Crystal record: Ca4Co3Ir3Pb2 (R-3m)

Ca4Co3Ir3Pb2 was built from Ca2Ir3Si (R-3m) by replacing Si by Pb, then making a 1 + 1 superlattice of Ir and Co (0001) planes ({111} on the underlying cubic axes).

PBEsol: plane-wave DFT (VASP), gave the structure
MACE-MPA-0: machine-learned potential, relaxed for itself
r2SCAN: meta-GGA DFT (VASP), at the PBEsol geometry

Computing times, on virtual CPUs of a shared Intel Xeon server
Method | k-points | One run
PBEsol (VASP) | 7×7×7 | not given
r2SCAN (VASP) | 7×7×7 | not given
MACE-MPA-0 | n/a | under 1 s on 1 CPU
PBEsol+DMFT (w2dynamics) | 8×8×8 | 16 min on 8 CPUs
One run is the wall time to compute the 12-atom cell from scratch, at fixed geometry with those k-points, plus any analysis of its bands, orbitals and charges, which differs between methods. DMFT's k-points and times are for primitive cells, which can have fewer atoms, and one run covers its bands and all the iterations of its loop.

A machine-learned potential finds that this structure, once disturbed, distorts and gains at least 13 meV per atom. The density of states is a broadened average over interpolated bands, and can be 20% or more from the value at the Fermi level itself. Bulk Ca4Co3Ir3Pb2 (1 + 1 superlattice) was computed with parallel spins. At its relaxed geometry under PBEsol, one antiparallel start ends about 75 meV per magnetic atom higher, and no other order was tried.

{"space_group": "R-3m (No. 166, hexagonal axes)", "abc_angstrom": [5.435, 5.435, 26.264], "angles": [90, 90, 120], "sites": [["Pb", "6c", 0, 0, 0.246], ["Ca", "6c", 0, 0, 0.4375], ["Ca", "6c", 0, 0, 0.0583], ["Co", "9d", 0, 0.5, 0.5], ["Ir", "9e", 0, 0.5, 0]]}

At 0 K, MACE-MPA-0 finds it unstable, with imaginary vibration at the zone centre (down to 72i cm⁻¹).

Formation energy (eV/atom): PBEsol gives −0.055, MACE-MPA-0 gives −0.093
Spin moment per atom (μB): PBEsol gives 0.27, r2SCAN gives 0.35
Volume per atom (Å³): PBEsol gives 18.66, MACE-MPA-0 gives 19.45
Bulk modulus (GPa): MACE-MPA-0 gives 91
Density of states within 0.4 eV of E_F (states/eV per atom): PBEsol gives 1.02, r2SCAN gives 0.71

It has no band gap in PBEsol, and the states at the Fermi level are mainly Co d and Ir d. Dynamical mean-field theory (PBEsol+DMFT in w2dynamics; U = 7.3 eV and J = 0.88 eV on Co d) describes the paramagnet at 600 K. Such results depend on U and J. The paramagnet is a Fermi liquid. It has a mass enhancement of 2.0 and unscreened d moments of up to 0.8 μB.